Relaxed structures: Bi3SbSeTe5

One point defect at a time was put into a sheet of Bi3SbSeTe5: Se-on-Bi antisite (site 1 of 3); Te vacancy (site 5 of 5). The perfect cell has 20 atoms. Its lattice was held, and the atoms relaxed.

A sheet of Bi3SbSeTe5, relaxed in r2SCAN:
20
Lattice="7.5178 4.3408 0 -7.5215 4.3344 0 0 0 20.6403" pbc="T T F"
Te 1.247 2.169 6.543
Te 1.245 6.507 6.543
Te -2.487 4.337 6.567
Te 5.033 4.34 6.567
Bi -4.996 4.335 8.219
Bi 2.523 4.339 8.219
Bi -1.267 2.168 8.381
Bi -1.269 6.506 8.381
Te -3.76 2.167 10.401
Te 3.759 2.17 10.401
Te -7.5 4.334 10.388
Te 0.019 4.338 10.388
Bi -2.453 4.337 12.353
Bi 5.066 4.34 12.353
Sb 1.162 2.169 12.517
Sb 1.16 6.507 12.517
Se -1.169 2.168 13.869
Se -1.17 6.506 13.869
Te -5.108 4.335 14.126
Te 2.412 4.339 14.126

A sheet of Bi3SbSeTe5, relaxed in PBEsol:
20
Lattice="7.4131 4.284 0 -7.4167 4.2776 0 0 0 20.6403" pbc="T T F"
Te 1.226 2.141 6.569
Te -2.454 4.28 6.582
Te 4.961 4.283 6.582
Te 1.224 6.422 6.569
Bi -4.933 4.279 8.287
Bi 2.481 4.282 8.287
Bi -1.244 2.14 8.378
Bi -1.246 6.421 8.378
Te 3.686 2.142 10.406
Te -7.387 4.278 10.389
Te 0.028 4.281 10.389
Te 3.684 6.423 10.406
Sb 1.169 2.141 12.43
Bi -2.428 4.28 12.377
Bi 4.987 4.283 12.377
Sb 1.167 6.422 12.43
Se -1.152 2.14 13.859
Se -1.154 6.421 13.859
Te -5.033 4.279 14.086
Te 2.382 4.282 14.086

A neutral Se-on-Bi antisite (site 1 of 3) in a sheet of Bi3SbSeTe5, 20-atom cell, relaxed in r2SCAN:
20
Lattice="7.5178 4.3408 0 -7.5215 4.3344 0 0 0 20.6403" pbc="T T F"
Te 5.103 4.34 6.543
Te 1.291 2.22 6.556
Te -2.508 4.337 6.553
Te 1.289 6.457 6.556
Bi -5.079 4.335 8.132
Bi -1.241 2.171 8.31
Bi -1.243 6.504 8.31
Bi 2.591 4.339 8.428
Te 0.125 4.338 10.286
Te -7.478 4.334 10.37
Te -3.714 2.202 10.451
Te -3.716 6.47 10.451
Bi 4.895 4.34 12.161
Sb 1.183 2.156 12.442
Sb 1.181 6.52 12.442
Se -2.106 4.337 12.742
Se -1.153 2.46 13.826
Se -1.154 6.215 13.826
Te 2.477 4.339 14.05
Te -5.821 4.335 14.293

A neutral Se-on-Bi antisite (site 1 of 3) in a sheet of Bi3SbSeTe5, 20-atom cell, relaxed in PBEsol:
20
Lattice="7.4131 4.284 0 -7.4167 4.2776 0 0 0 20.6403" pbc="T T F"
Te 1.304 2.2 6.615
Te -2.478 4.28 6.584
Te 5.051 4.283 6.568
Te 1.303 6.363 6.615
Bi -1.211 2.152 8.344
Bi -4.973 4.279 8.253
Bi -1.213 6.408 8.344
Bi 2.597 4.282 8.458
Te 0.135 4.281 10.304
Te -7.379 4.278 10.374
Te -3.64 2.214 10.491
Te -3.642 6.344 10.491
Bi 4.892 4.283 12.261
Sb 1.177 2.136 12.375
Sb 1.175 6.427 12.375
Se -2.178 4.28 12.532
Se -1.187 2.419 13.719
Se -1.189 6.142 13.719
Te 2.421 4.282 14.04
Te -5.83 4.278 14.266

A neutral Te vacancy (site 5 of 5) in a sheet of Bi3SbSeTe5, 20-atom cell, relaxed in r2SCAN:
19
Lattice="7.5178 4.3408 0 -7.5215 4.3344 0 0 0 20.6403" pbc="T T F"
Te -2.529 4.333 6.62
Te 4.991 4.344 6.62
Te 1.324 6.507 6.608
Bi 2.464 4.049 8.211
Bi -5.055 4.625 8.211
Bi -1.177 6.506 8.239
Bi -1.377 2.168 8.545
Te 3.753 6.508 10.334
Te -7.481 4.32 10.401
Te 0.039 4.352 10.401
Te -3.76 6.505 10.398
Sb 1.222 2.169 12.399
Bi -2.452 4.285 12.373
Bi 5.067 4.391 12.373
Sb 1.134 6.507 12.589
Se -1.166 2.168 13.836
Se -1.16 6.506 13.882
Te 2.439 4.312 14.108
Te -5.08 4.362 14.108

A neutral Te vacancy (site 5 of 5) in a sheet of Bi3SbSeTe5, 20-atom cell, relaxed in PBEsol:
19
Lattice="7.4131 4.284 0 -7.4167 4.2776 0 0 0 20.6403" pbc="T T F"
Te -2.492 4.252 6.639
Te 4.922 4.311 6.639
Te 1.299 6.422 6.637
Bi 2.406 4.094 8.304
Bi -5.009 4.466 8.304
Bi -1.215 6.421 8.28
Bi -1.243 2.14 8.478
Te 3.681 6.423 10.291
Te 0.037 4.312 10.405
Te -3.688 6.42 10.416
Te 0.035 8.53 10.405
Sb 1.196 2.141 12.356
Bi -2.439 4.247 12.391
Bi 4.976 4.316 12.391
Sb 1.164 6.422 12.48
Se -1.12 2.14 13.838
Se -1.15 6.421 13.841
Te 2.393 4.244 14.079
Te -5.021 4.317 14.079
